Relaxed structures: Cu2SiS3

In Cu2SiS3, a fraction x of the Si atoms was replaced by Ge. Every composition used one cell of 12 atoms with 2 of these sites, and the atoms and the lattice relaxed.

Cu2SiS3 (Cc), relaxed in HSE06 (VASP):
{"group": "Cc", "cell": {"a": 6.333, "b": 11.206, "c": 6.282, "beta": 107.78}, "sites": [["Cu", "4a", 0.0004, 0.0892, 0.9993], ["Cu", "4a", 0.4977, 0.2455, 0.002], ["S", "4a", 0.108, 0.4265, 0.3498], ["S", "4a", 0.1149, 0.2648, 0.8837], ["S", "4a", 0.1298, 0.0836, 0.3848], ["Si", "4a", 0.4749, 0.0835, 0.4782]]}

Cu4SiGeS6 (P1), relaxed in PBEsol (VASP):
12
Lattice="3.1736 -5.5406 -0.025 3.154 5.5295 -0.009 -2.0217 0.0121 6.0145" pbc="T T T"
Ge 3.277 -0.956 0.11
S 2.161 -2.754 0.742
S 5.396 -0.958 0.719
S 2.118 0.921 0.873
Cu 2.18 -2.721 2.982
Cu 2.148 4.593 2.993
Si 2.238 0.968 3.103
S 4.273 0.933 3.698
S 1.167 2.681 3.735
S 1.152 -0.845 3.764
Cu 1.148 -4.584 5.984
Cu 1.177 2.721 5.995

Cu2GeS3 (Cc), relaxed in HSE06 (VASP):
{"group": "Cc", "cell": {"a": 6.455, "b": 11.32, "c": 6.442, "beta": 108.54}, "sites": [["Cu", "4a", 0.0019, 0.0869, 0.0006], ["Cu", "4a", 0.4948, 0.2477, 0.0011], ["Ge", "4a", 0.4768, 0.0861, 0.4796], ["S", "4a", 0.1152, 0.421, 0.3603], ["S", "4a", 0.1172, 0.2572, 0.8767], ["S", "4a", 0.1199, 0.0839, 0.3792]]}
